Relaxed structures: CoAgPtNiAl4

In CoAgPtNiAl4, every Co atom was replaced by Cu, Ru, Rh or Ir. Each began in the structure of CoAgPtNiAl4, and the atoms and the lattice relaxed within its symmetry.

CoAgPtNiAl4 (Pmmm), spin-polarized, relaxed in PBEsol (VASP):
{"group": "Pmmm", "cell": {"a": 2.878, "b": 5.875, "c": 6.264}, "sites": [["Ag", "1a", 0, 0, 0], ["Al", "4v", 0.5, 0.2575, 0.2794], ["Co", "1g", 0, 0.5, 0.5], ["Ni", "1c", 0, 0, 0.5], ["Pt", "1e", 0, 0.5, 0]]}

CoAgPtNiAl4 (Pmmm), spin-polarized, relaxed in LDA (our DFT code):
{"group": "Pmmm", "cell": {"a": 2.834, "b": 5.815, "c": 6.244}, "sites": [["Ag", "1a", 0, 0, 0], ["Al", "4v", 0.5, 0.2571, 0.2805], ["Co", "1g", 0, 0.5, 0.5], ["Ni", "1c", 0, 0, 0.5], ["Pt", "1e", 0, 0.5, 0]]}

CoAgPtNiAl4 (Pmmm), spin-polarized, relaxed in HSE12s (our DFT code) (doubtful):
{"group": "Pmmm", "cell": {"a": 3.041, "b": 5.914, "c": 6.048}, "sites": [["Ag", "1a", 0, 0, 0], ["Al", "4v", 0.5, 0.2548, 0.2732], ["Co", "1g", 0, 0.5, 0.5], ["Ni", "1c", 0, 0, 0.5], ["Pt", "1e", 0, 0.5, 0]]}

CoAgPtNiAl4 (Pmmm), spin-polarized, relaxed in HSE06 (our DFT code) (doubtful):
{"group": "Pmmm", "cell": {"a": 3.048, "b": 5.885, "c": 6.027}, "sites": [["Ag", "1a", 0, 0, 0], ["Al", "4v", 0.5, 0.257, 0.2744], ["Co", "1g", 0, 0.5, 0.5], ["Ni", "1c", 0, 0, 0.5], ["Pt", "1e", 0, 0.5, 0]]}

CuAgPtNiAl4 (Pmmm), relaxed in LDA (our DFT code):
{"group": "Pmmm", "cell": {"a": 2.959, "b": 5.917, "c": 6.033}, "sites": [["Ag", "1a", 0, 0, 0], ["Al", "4v", 0.5, 0.2507, 0.2716], ["Cu", "1g", 0, 0.5, 0.5], ["Ni", "1c", 0, 0, 0.5], ["Pt", "1e", 0, 0.5, 0]]}

CuAgPtNiAl4 (Pmmm), relaxed in HSE12s (our DFT code):
{"group": "Pmmm", "cell": {"a": 3.06, "b": 5.917, "c": 6.069}, "sites": [["Ag", "1a", 0, 0, 0], ["Al", "4v", 0.5, 0.2509, 0.2704], ["Cu", "1g", 0, 0.5, 0.5], ["Ni", "1c", 0, 0, 0.5], ["Pt", "1e", 0, 0.5, 0]]}

CuAgPtNiAl4 (Pmmm), relaxed in HSE06 (our DFT code):
{"group": "Pmmm", "cell": {"a": 3.055, "b": 5.923, "c": 6.084}, "sites": [["Ag", "1a", 0, 0, 0], ["Al", "4v", 0.5, 0.2512, 0.2704], ["Cu", "1g", 0, 0.5, 0.5], ["Ni", "1c", 0, 0, 0.5], ["Pt", "1e", 0, 0.5, 0]]}

RuAgPtNiAl4 (Pmmm), relaxed in LDA (our DFT code):
{"group": "Pmmm", "cell": {"a": 3.029, "b": 5.91, "c": 5.937}, "sites": [["Ag", "1a", 0, 0, 0], ["Al", "4v", 0.5, 0.2489, 0.2698], ["Ni", "1c", 0, 0, 0.5], ["Pt", "1e", 0, 0.5, 0], ["Ru", "1g", 0, 0.5, 0.5]]}

RuAgPtNiAl4 (Pmmm), relaxed in HSE12s (our DFT code):
{"group": "Pmmm", "cell": {"a": 3.06, "b": 5.971, "c": 5.973}, "sites": [["Ag", "1a", 0, 0, 0], ["Al", "4v", 0.5, 0.2516, 0.2712], ["Ni", "1c", 0, 0, 0.5], ["Pt", "1e", 0, 0.5, 0], ["Ru", "1g", 0, 0.5, 0.5]]}

RuAgPtNiAl4 (Pmmm), relaxed in HSE06 (our DFT code):
{"group": "Pmmm", "cell": {"a": 3.064, "b": 5.981, "c": 5.987}, "sites": [["Ag", "1a", 0, 0, 0], ["Al", "4v", 0.5, 0.2513, 0.2706], ["Ni", "1c", 0, 0, 0.5], ["Pt", "1e", 0, 0.5, 0], ["Ru", "1g", 0, 0.5, 0.5]]}

RhAgPtNiAl4 (Pmmm), relaxed in LDA (our DFT code):
{"group": "Pmmm", "cell": {"a": 2.897, "b": 5.892, "c": 6.269}, "sites": [["Ag", "1a", 0, 0, 0], ["Al", "4v", 0.5, 0.2479, 0.2713], ["Ni", "1c", 0, 0, 0.5], ["Pt", "1e", 0, 0.5, 0], ["Rh", "1g", 0, 0.5, 0.5]]}

RhAgPtNiAl4 (Pmmm), relaxed in HSE12s (our DFT code):
{"group": "Pmmm", "cell": {"a": 2.897, "b": 6.026, "c": 6.306}, "sites": [["Ag", "1a", 0, 0, 0], ["Al", "4v", 0.5, 0.2498, 0.2738], ["Ni", "1c", 0, 0, 0.5], ["Pt", "1e", 0, 0.5, 0], ["Rh", "1g", 0, 0.5, 0.5]]}

RhAgPtNiAl4 (Pmmm), relaxed in HSE06 (our DFT code):
{"group": "Pmmm", "cell": {"a": 2.902, "b": 6.041, "c": 6.311}, "sites": [["Ag", "1a", 0, 0, 0], ["Al", "4v", 0.5, 0.2494, 0.273], ["Ni", "1c", 0, 0, 0.5], ["Pt", "1e", 0, 0.5, 0], ["Rh", "1g", 0, 0.5, 0.5]]}

IrAgPtNiAl4 (Pmmm), relaxed in LDA (our DFT code):
{"group": "Pmmm", "cell": {"a": 2.857, "b": 5.73, "c": 6.6}, "sites": [["Ag", "1a", 0, 0, 0], ["Al", "4v", 0.5, 0.2468, 0.2709], ["Ir", "1g", 0, 0.5, 0.5], ["Ni", "1c", 0, 0, 0.5], ["Pt", "1e", 0, 0.5, 0]]}

IrAgPtNiAl4 (Pmmm), relaxed in HSE12s (our DFT code):
{"group": "Pmmm", "cell": {"a": 2.882, "b": 5.768, "c": 6.691}, "sites": [["Ag", "1a", 0, 0, 0], ["Al", "4v", 0.5, 0.2492, 0.2735], ["Ir", "1g", 0, 0.5, 0.5], ["Ni", "1c", 0, 0, 0.5], ["Pt", "1e", 0, 0.5, 0]]}

IrAgPtNiAl4 (Pmmm), relaxed in HSE06 (our DFT code):
{"group": "Pmmm", "cell": {"a": 2.886, "b": 5.776, "c": 6.704}, "sites": [["Ag", "1a", 0, 0, 0], ["Al", "4v", 0.5, 0.2491, 0.2728], ["Ir", "1g", 0, 0.5, 0.5], ["Ni", "1c", 0, 0, 0.5], ["Pt", "1e", 0, 0.5, 0]]}
